Relaxed structures: CsAg2Br3

In CsAg2Br3, a fraction x of the Br atoms was replaced by Cl. Every composition used one cell of 12 atoms with 6 of these sites, and the atoms and the lattice relaxed.

CsAg2Br2Cl (Ama2), relaxed in PBEsol (GPAW):
{"group": "Ama2", "cell": {"a": 5.681, "b": 13.241, "c": 10.138}, "sites": [["Ag", "4a", 0, 0, 0.1805], ["Ag", "4a", 0, 0, 0.8044], ["Br", "4b", 0.25, 0.1369, 0.3056], ["Br", "4b", 0.25, 0.3888, 0.4948], ["Cl", "4b", 0.25, 0.1362, 0.7071], ["Cs", "4b", 0.25, 0.2902, 0.0077]]}

CsAg2BrCl2 (Cmcm), relaxed in PBEsol (GPAW):
{"group": "Cmcm", "cell": {"a": 9.792, "b": 13.166, "c": 5.658}, "sites": [["Ag", "8e", 0.1929, 0, 0], ["Br", "4c", 0, 0.1135, 0.25], ["Cl", "8g", 0.1999, 0.3648, 0.25], ["Cs", "4c", 0, 0.2916, 0.75]]}

Cs2Ag4BrCl5 (Amm2), relaxed in PBEsol (GPAW):
{"group": "Amm2", "cell": {"a": 5.635, "b": 9.784, "c": 13.013}, "sites": [["Ag", "8f", 0.2502, 0.1922, 0.9982], ["Br", "2a", 0, 0, 0.1127], ["Cl", "2b", 0.5, 0, 0.8943], ["Cl", "4d", 0, 0.2011, 0.3616], ["Cl", "4e", 0.5, 0.1998, 0.6348], ["Cs", "2a", 0, 0, 0.7152], ["Cs", "2b", 0.5, 0, 0.2921]]}

CsAg2Cl3 (Cmcm), relaxed in PBEsol (GPAW):
{"group": "Cmcm", "cell": {"a": 9.785, "b": 12.817, "c": 5.612}, "sites": [["Ag", "8e", 0.1919, 0, 0], ["Cl", "4c", 0, 0.1044, 0.25], ["Cl", "8g", 0.2006, 0.3617, 0.25], ["Cs", "4c", 0, 0.285, 0.75]]}
